Relaxed structures: KZnCoH6

Hydrostatic pressure was applied to KZnCoH6. The atoms and the lattice relaxed at each pressure.

KZnCoH6 (P312), at 5 GPa, relaxed in PBEsol (GPAW):
{"group": "P312", "cell": {"a": 4.319, "c": 5.245}, "sites": [["Co", "1d", "1/3", "2/3", 0.5], ["H", "6l", 0.051, 0.3997, 0.319], ["K", "1a", 0, 0, 0], ["Zn", "1f", "2/3", "1/3", 0.5]]}

KZnCoH6 (P312), at 5 GPa, relaxed in r2SCAN (VASP):
{"group": "P312", "cell": {"a": 4.35, "c": 5.264}, "sites": [["Co", "1d", "1/3", "2/3", 0.5], ["H", "6l", 0.0492, 0.4039, 0.3213], ["K", "1a", 0, 0, 0], ["Zn", "1f", "2/3", "1/3", 0.5]]}

KZnCoH6 (P312), at 10 GPa, relaxed in PBEsol (GPAW):
{"group": "P312", "cell": {"a": 4.282, "c": 4.897}, "sites": [["Co", "1d", "1/3", "2/3", 0.5], ["H", "6l", 0.048, 0.4162, 0.3009], ["K", "1a", 0, 0, 0], ["Zn", "1f", "2/3", "1/3", 0.5]]}

KZnCoH6 (P312), at 10 GPa, relaxed in r2SCAN (VASP):
{"group": "P312", "cell": {"a": 4.299, "c": 4.982}, "sites": [["Co", "1d", "1/3", "2/3", 0.5], ["H", "6l", 0.0472, 0.412, 0.3088], ["K", "1a", 0, 0, 0], ["Zn", "1f", "2/3", "1/3", 0.5]]}

KZnCoH6 (started in P312), at 15 GPa, relaxed in PBEsol (GPAW):
{"group": "P-6m2", "cell": {"a": 4.332, "c": 4.153}, "sites": [["Co", "1b", 0, 0, 0.5], ["H", "6n", 0.1451, 0.2901, 0.2431], ["K", "1e", "2/3", "1/3", 0], ["Zn", "1d", "1/3", "2/3", 0.5]]}

KZnCoH6 (started in P312), at 15 GPa, relaxed in r2SCAN (VASP) (doubtful: the cell's symmetry or starting geometry may have kept it from a lower structure):
{"group": "P-6m2", "cell": {"a": 4.347, "c": 4.29}, "sites": [["Co", "1b", 0, 0, 0.5], ["H", "6n", 0.1452, 0.2905, 0.2576], ["K", "1e", "2/3", "1/3", 0], ["Zn", "1d", "1/3", "2/3", 0.5]]}

KZnCoH6 (P312), at 20 GPa, relaxed in PBEsol (GPAW):
{"group": "P312", "cell": {"a": 4.29, "c": 4.027}, "sites": [["Co", "1d", "1/3", "2/3", 0.5], ["H", "6l", 0.0426, 0.5212, 0.7657], ["K", "1a", 0, 0, 0], ["Zn", "1f", "2/3", "1/3", 0.5]]}
